Relaxed structures: InGeP

In InGeP, every P atom was replaced by As or Sb. Each began in the structure of InGeP, and the atoms and the lattice relaxed within its symmetry.

InGeP (R3m), relaxed in PBEsol (our DFT code):
{"group": "R3m", "cell": {"a": 3.58, "c": 17.866}, "sites": [["Ge", "3a", 0, 0, 0.1943], ["In", "3a", 0, 0, 0.9999], ["P", "3a", 0, 0, 0.7922]]}

InGeP (R3m), relaxed in MS1 (VASP):
{"group": "R3m", "cell": {"a": 3.595, "c": 18.413}, "sites": [["Ge", "3a", 0, 0, 0.8071], ["In", "3a", 0, 0, 0.0021], ["P", "3a", 0, 0, 0.2044]]}

InGeP (R3m), relaxed in HSE06 (our DFT code):
{"group": "R3m", "cell": {"a": 3.607, "c": 18.545}, "sites": [["Ge", "3a", 0, 0, 0.1918], ["In", "3a", 0, 0, 0.9999], ["P", "3a", 0, 0, 0.7947]]}

InGeP (R3m), relaxed in LDA (CP2K):
{"group": "R3m", "cell": {"a": 3.55, "c": 17.78}, "sites": [["Ge", "3a", 0, 0, 0.8058], ["In", "3a", 0, 0, 0.0006], ["P", "3a", 0, 0, 0.2072]]}

InGeSb (R3m), relaxed in PBEsol (our DFT code):
{"group": "R3m", "cell": {"a": 3.969, "c": 17.184}, "sites": [["Ge", "3a", 0, 0, 0.2095], ["In", "3a", 0, 0, 0.9902], ["Sb", "3a", 0, 0, 0.7868]]}

InGeSb (R3m), relaxed in r2SCAN (our DFT code):
{"group": "R3m", "cell": {"a": 4.025, "c": 18.084}, "sites": [["Ge", "3a", 0, 0, 0.7953], ["In", "3a", 0, 0, 0.0105], ["Sb", "3a", 0, 0, 0.2078]]}

InGeSb (R3m), relaxed in MS1 (VASP):
{"group": "R3m", "cell": {"a": 3.982, "c": 17.063}, "sites": [["Ge", "3a", 0, 0, 0.2102], ["In", "3a", 0, 0, 0.9906], ["Sb", "3a", 0, 0, 0.7856]]}

InGeSb (R3m), relaxed in HSE06 (our DFT code):
{"group": "R3m", "cell": {"a": 4.009, "c": 18.292}, "sites": [["Ge", "3a", 0, 0, 0.7964], ["In", "3a", 0, 0, 0.01], ["Sb", "3a", 0, 0, 0.2072]]}

InGeSb (R3m), relaxed in LDA (CP2K):
{"group": "R3m", "cell": {"a": 3.944, "c": 17.041}, "sites": [["Ge", "3a", 0, 0, 0.7904], ["In", "3a", 0, 0, 0.01], ["Sb", "3a", 0, 0, 0.2133]]}
